Relaxed structures: FeCoPt

In FeCoPt, every Pt atom was replaced by Ni or Cu. Each began in the structure of FeCoPt, and the atoms and the lattice relaxed within its symmetry.

FeCoCu (P3m1), held on the lattice of FeCoPt, spin-polarized, relaxed in PBEsol (VASP):
{"group": "P3m1", "cell": {"a": 2.65, "c": 6.206}, "sites": [["Co", "1a", 0, 0, 0.0101], ["Cu", "1c", "2/3", "1/3", 0.6681], ["Fe", "1b", "1/3", "2/3", 0.3218]]}
